Ba4Sr2Te3S3 (Cm)

Ba4Sr2Te3S3 was derived from Ba2SrS3 (P-3m1) by replacing 50% of the S by Te in an ordered pattern.

Method
Our DFT code relaxed the cell in HSE06, with our DFT code's soft PAW datasets, plane waves to 420 eV, Gaussian smearing of 0.02 eV. A copy was also relaxed with r2SCAN (our DFT code) and the machine-learned potential PET-OMat-S.

Computing times, on virtual CPUs of a shared AMD EPYC server
Method | k-points | One run
HSE06 (our DFT code) | 6×6×6 | 94 s on 16 CPUs
r2SCAN (our DFT code) | 6×6×6 | 3.5 min on 2 CPUs
revTPSS (VASP) | 6×6×6 | not given
TM (VASP) | 6×6×6 | not given
SOGGA11-X (VASP) | 3×3×3 | not given
PET-OMat-S | n/a | under 1 s on 1 CPU
One run is the wall time to compute the 12-atom cell from scratch, at fixed geometry with those k-points, plus any analysis of its bands, orbitals and charges, which differs between methods.

Spin-orbit coupling is left out of the properties listed below, though the crystal holds Te. The formation energy's elemental references include the S8 molecule.

Structure
data_Ba4Sr2Te3S3
_symmetry_space_group_name_H-M 'Cm'
_symmetry_Int_Tables_number 8
_cell_length_a 24.251
_cell_length_b 4.667
_cell_length_c 8.152
_cell_angle_alpha 90
_cell_angle_beta 109.6
_cell_angle_gamma 90
loop_
_atom_site_label
_atom_site_fract_x
_atom_site_fract_y
_atom_site_fract_z
Te1 0.2561 0 0.2507
S1 0.7467 0 0.7516
S2 0.424 0 0.0824
Te2 0.9166 0 0.5882
S3 0.5786 0 0.9123
Te3 0.0768 0 0.4099
Sr1 0.0017 0 0.9939
Sr2 0.4985 0 0.5082
Ba1 0.1624 0 0.8353
Ba2 0.6662 0 0.3287
Ba3 0.8439 0 0.1454
Ba4 0.3285 0 0.6932

Properties
Property | HSE06 | r2SCAN | PET-OMat-S
Band gap (eV) | 2.48 | 2.10 | n/a
Formation energy (eV/atom) | −2.102 | −2.208 | −1.881
Volume per atom (Å³) | 36.22 | 36.44 | 36.90
Bulk modulus (GPa) | n/a | n/a | 34

In HSE06 the gap is indirect. SOGGA11-X typically makes a semiconductor's gap 1.6 eV too wide. The hybrid SOGGA11-X in the program VASP disagrees on the band gap, giving 4.14 eV.

Stability
At 0 K, PBEsol in our DFT code finds no imaginary vibration at the zone centre. Its HSE06 energy of mixing from Ba2SrS3 and Ba2SrTe3 in the P-3m1 structure is +61 meV/atom.